Relaxed structures: Ru

In pure Ru, every Ru atom was replaced by Co, Rh or Pt. Each began in the structure of Ru, and the atoms and the lattice relaxed within its symmetry.

Co (P63/mmc), spin-polarized, relaxed in MS2 (VASP):
{"group": "P6_3/mmc", "cell": {"a": 2.453, "c": 3.991}, "sites": [["Co", "2c", "1/3", "2/3", 0.25]]}
